Relaxed structures: ScAuGe

Films of ScAuGe with (110) faces were cut to different thicknesses. Each has the bulk's composition, and bare surfaces. Indices refer to the conventional cell of the ordered crystal (F-43m). The in-plane lattice was held at the bulk's, and all atoms relaxed.

ScAuGe (F-43m), relaxed in PBE (GPAW):
{"group": "F-43m", "cell": {"a": 6.283}, "sites": [["Au", "4b", 0, 0, 0.5], ["Ge", "4d", 0.25, 0.25, 0.75], ["Sc", "4c", 0.25, 0.25, 0.25]]}

The (110) surface of ScAuGe (F-43m), 4.4 Å film, relaxed in PBE (GPAW):
6
Lattice="6.2827 0 0 0 4.4425 0 0 0 15.2215" pbc="T T F"
Au 0.007 2.221 6.344
Ge 1.624 0 6.534
Sc 4.651 0 6.747
Sc 1.51 2.221 8.475
Ge 4.766 2.221 8.688
Au 3.148 0 8.878

The (110) surface of ScAuGe (F-43m), 6.7 Å film, relaxed in PBE (GPAW):
9
Lattice="6.2827 0 0 0 4.4425 0 0 0 17.443" pbc="T T F"
Au 0.438 2.221 6.031
Ge 1.768 0 6.187
Sc 4.847 0 6.918
Au 2.591 0 8.722
Sc 0.922 2.221 8.722
Ge 4.37 2.221 8.722
Sc 4.847 0 10.525
Ge 1.768 0 11.256
Au 0.438 2.221 11.412

The (110) surface of ScAuGe (F-43m), 8.9 Å film, relaxed in PBE (GPAW):
12
Lattice="6.2827 0 0 0 4.4425 0 0 0 19.6645" pbc="T T F"
Ge 1.671 0 6.338
Au 0.091 2.221 6.472
Sc 4.635 0 6.575
Ge 4.679 2.221 8.646
Sc 1.534 2.221 8.682
Au 3.097 0 8.774
Au 6.238 2.221 10.89
Ge 1.538 0 11.019
Sc 4.675 0 10.982
Sc 1.494 2.221 13.089
Au 3.233 0 13.193
Ge 4.812 2.221 13.327
